InAuAl2P4 (Pmm2)

This crystal was derived from InGaAl2P4 (Pmm2; itself made from InP by substitution) by replacing Ga by Au.

We optimised the atoms and lattice with plane-wave PBEsol in VASP, keeping the symmetry. For comparison we relaxed it with the machine-learned potential PET-OMAD-S.

Computing times, on virtual CPUs of a shared server
Method | k-points | One run
PBEsol (VASP) | 9×4×6 | 3.1 min on 1 CPU
r2SCAN (VASP) | 9×4×6 | 3 min on 4 CPUs
PET-OMAD-S | n/a | under 1 s on 1 CPU
One run is the wall time to compute the 8-atom cell from scratch, at fixed geometry with those k-points, plus any analysis of its bands, orbitals and charges, which differs between methods.

The density of states is a broadened average over interpolated bands, and can be 20% or more from the value at the Fermi level itself. PBEsol: This metal's shear constants change too much with the k-mesh or smearing to give. The formation energy's elemental references include orthorhombic P.

Orthorhombic, Pmm2 (No. 25), with a = 3.884 Å, b = 7.667 Å, c = 5.805 Å
Al 2g (0, 0.255, 0.000)
P 2h (1/2, 0.266, 0.767), 1a (0, 0, 0.228), 1b (0, 1/2, 0.247)
Au 1d (1/2, 1/2, 0.488)
In 1c (1/2, 0, 0.503)

At 0 K, PBEsol finds no imaginary vibration at the zone centre.

Property | PBEsol | PET-OMAD-S
Formation energy (eV/atom) | −0.206 | −0.214
Volume per atom (Å³) | 21.61 | 21.58
Bulk modulus (GPa) | 82 | 81
Density of states at E_F (states/eV per atom) | 0.36 | n/a
Highest phonon at Γ (cm⁻¹) | 424 | 427

It has no band gap in PBEsol, and the states at the Fermi level are mainly P p and Au d.